Relaxed structures: Nb

In pure Nb, one Nb atom in 32 was replaced by V, W or Pb. All runs used one cell of 32 atoms, in which the atoms and the lattice relaxed.

V substituting for Nb in Nb (Im-3m), 1 in 32, relaxed in r2SCAN (VASP):
{"group": "Fm-3m", "cell": {"a": 13.177}, "sites": [["Nb", "4b", 0, 0, 0.5], ["Nb", "8c", 0.25, 0.25, 0.25], ["Nb", "24d", 0, 0.25, 0.25], ["Nb", "24e", 0, 0, 0.248], ["Nb", "32f", 0.1231, 0.1231, 0.1231], ["Nb", "32f", 0.1256, 0.1256, 0.3744], ["V", "4a", 0, 0, 0]]}

V substituting for Nb in Nb (Im-3m), 1 in 32, relaxed in PBEsol (VASP):
{"group": "Fm-3m", "cell": {"a": 13.048}, "sites": [["Nb", "4b", 0, 0, 0.5], ["Nb", "8c", 0.25, 0.25, 0.25], ["Nb", "24d", 0, 0.25, 0.25], ["Nb", "24e", 0, 0, 0.248], ["Nb", "32f", 0.1234, 0.1234, 0.1234], ["Nb", "32f", 0.1254, 0.1254, 0.3746], ["V", "4a", 0, 0, 0]]}

W substituting for Nb in Nb (Im-3m), 1 in 32, relaxed in r2SCAN (VASP):
{"group": "Fm-3m", "cell": {"a": 13.192}, "sites": [["Nb", "4b", 0, 0, 0.5], ["Nb", "8c", 0.25, 0.25, 0.25], ["Nb", "24d", 0, 0.25, 0.25], ["Nb", "24e", 0, 0, 0.2503], ["Nb", "32f", 0.1233, 0.1233, 0.1233], ["Nb", "32f", 0.1254, 0.1254, 0.3746], ["W", "4a", 0, 0, 0]]}

Pb substituting for Nb in Nb (Im-3m), 1 in 32, relaxed in r2SCAN (VASP):
{"group": "Fm-3m", "cell": {"a": 13.248}, "sites": [["Nb", "4b", 0, 0, 0.5], ["Nb", "8c", 0.25, 0.25, 0.25], ["Nb", "24d", 0, 0.25, 0.25], ["Nb", "24e", 0, 0, 0.25], ["Nb", "32f", 0.1247, 0.1247, 0.3753], ["Nb", "32f", 0.1286, 0.1286, 0.1286], ["Pb", "4a", 0, 0, 0]]}

Pb substituting for Nb in Nb (Im-3m), 1 in 32, relaxed in PBEsol (VASP):
{"group": "Fm-3m", "cell": {"a": 13.119}, "sites": [["Nb", "4b", 0, 0, 0.5], ["Nb", "8c", 0.25, 0.25, 0.25], ["Nb", "24d", 0, 0.25, 0.25], ["Nb", "24e", 0, 0, 0.2496], ["Nb", "32f", 0.1249, 0.1249, 0.3751], ["Nb", "32f", 0.1283, 0.1283, 0.1283], ["Pb", "4a", 0, 0, 0]]}
